Relaxed structures: Mo2SSeTe2

One point defect at a time was put into Mo2SSeTe2: S-on-Se antisite; Te vacancy (site 2 of 2). The perfect cell has 24 atoms. Its lattice was held, and the atoms relaxed.

A neutral Te vacancy (site 2 of 2) in Mo2SSeTe2 (P3m1), 24-atom cell, relaxed in rev-vdW-DF2 (VASP):
{"group": "P3m1", "cell": {"a": 6.766, "c": 13.283}, "sites": [["Mo", "1b", "1/3", "2/3", 0.2355], ["Mo", "1c", "2/3", "1/3", 0.7466], ["Mo", "3d", 0.1745, 0.3489, 0.7469], ["Mo", "3d", 0.3331, 0.1666, 0.2352], ["S", "1c", "2/3", "1/3", 0.125], ["S", "3d", 0.167, 0.3339, 0.1249], ["Se", "1b", "1/3", "2/3", 0.6199], ["Se", "3d", 0.326, 0.163, 0.6264], ["Te", "1c", "2/3", "1/3", 0.3785], ["Te", "3d", 0.1665, 0.333, 0.3785], ["Te", "3d", 0.3345, 0.1673, 0.889]]}
